Relaxed structures: V6AlAs

In V6AlAs, every As atom was replaced by P or Sb. Each began in the structure of V6AlAs, and the atoms and the lattice relaxed within its symmetry.

V6AlSb (Pm-3), relaxed in PBE (GPAW):
{"group": "Pm-3", "cell": {"a": 4.883}, "sites": [["Al", "1a", 0, 0, 0], ["Sb", "1b", 0.5, 0.5, 0.5], ["V", "6f", 0, 0.5, 0.239]]}

V6AlSb (Pm-3), held on the lattice of V6AlAs, spin-polarized, relaxed in PBE (GPAW):
{"group": "Pm-3", "cell": {"a": 4.781}, "sites": [["Al", "1a", 0, 0, 0], ["Sb", "1b", 0.5, 0.5, 0.5], ["V", "6f", 0, 0.5, 0.2387]]}
